Relaxed structures: Fe3Pt

In Fe3Pt, every Fe atom was replaced by Ni or W. Each began in the structure of Fe3Pt, and the atoms and the lattice relaxed within its symmetry.

W3Pt (Pm-3m), relaxed in PBEsol (VASP):
{"group": "Pm-3m", "cell": {"a": 3.95}, "sites": [["Pt", "1b", 0.5, 0.5, 0.5], ["W", "3d", 0, 0, 0.5]]}

W3Pt (Pm-3m), held on the lattice of Fe3Pt, relaxed in PBEsol (VASP):
{"group": "Pm-3m", "cell": {"a": 3.672}, "sites": [["Pt", "1b", 0.5, 0.5, 0.5], ["W", "3d", 0, 0, 0.5]]}
